Relaxed structures: Sn8STe7

Biaxial strain was applied to Sn8STe7 in the (100) plane. Positive strain is tensile. Indices refer to the conventional cell of the ordered crystal (Pmmm). On the cubic axes of the simpler crystal in which S and Te aren't told apart, (100) is of the type {110}. The atoms and the rest of the lattice relaxed, so that the only stress is the imposed one.

Sn8STe7 (Pmmm), -1% biaxial strain in the (100) plane, relaxed in PBEsol (GPAW):
{"group": "Pmmm", "cell": {"a": 4.418, "b": 8.673, "c": 12.321}, "sites": [["S", "1c", 0, 0, 0.5], ["Sn", "2o", 0.5, 0.2483, 0], ["Sn", "2p", 0.5, 0.2305, 0.5], ["Sn", "2q", 0, 0, 0.2639], ["Sn", "2r", 0, 0.5, 0.2516], ["Te", "1a", 0, 0, 0], ["Te", "1e", 0, 0.5, 0], ["Te", "1g", 0, 0.5, 0.5], ["Te", "4v", 0.5, 0.2502, 0.2503]]}

Sn8STe7 (Pmmm), -2% biaxial strain in the (100) plane, relaxed in PBEsol (GPAW):
{"group": "Pmmm", "cell": {"a": 4.449, "b": 8.585, "c": 12.197}, "sites": [["S", "1c", 0, 0, 0.5], ["Sn", "2o", 0.5, 0.2483, 0], ["Sn", "2p", 0.5, 0.2303, 0.5], ["Sn", "2q", 0, 0, 0.2639], ["Sn", "2r", 0, 0.5, 0.2514], ["Te", "1a", 0, 0, 0], ["Te", "1e", 0, 0.5, 0], ["Te", "1g", 0, 0.5, 0.5], ["Te", "4v", 0.5, 0.2504, 0.2503]]}

Sn8STe7 (Pmmm), -3% biaxial strain in the (100) plane, relaxed in PBEsol (GPAW):
{"group": "Pmmm", "cell": {"a": 4.484, "b": 8.498, "c": 12.072}, "sites": [["S", "1c", 0, 0, 0.5], ["Sn", "2o", 0.5, 0.2482, 0], ["Sn", "2p", 0.5, 0.2303, 0.5], ["Sn", "2q", 0, 0, 0.2637], ["Sn", "2r", 0, 0.5, 0.2513], ["Te", "1a", 0, 0, 0], ["Te", "1e", 0, 0.5, 0], ["Te", "1g", 0, 0.5, 0.5], ["Te", "4v", 0.5, 0.2505, 0.2503]]}

Sn8STe7 (Pmmm), -3% biaxial strain in the (100) plane, other dimensions held, relaxed in PBEsol (GPAW):
{"group": "Pmmm", "cell": {"a": 4.387, "b": 8.498, "c": 12.072}, "sites": [["S", "1c", 0, 0, 0.5], ["Sn", "2o", 0.5, 0.2485, 0], ["Sn", "2p", 0.5, 0.2297, 0.5], ["Sn", "2q", 0, 0, 0.2636], ["Sn", "2r", 0, 0.5, 0.2514], ["Te", "1a", 0, 0, 0], ["Te", "1e", 0, 0.5, 0], ["Te", "1g", 0, 0.5, 0.5], ["Te", "4v", 0.5, 0.2504, 0.2501]]}
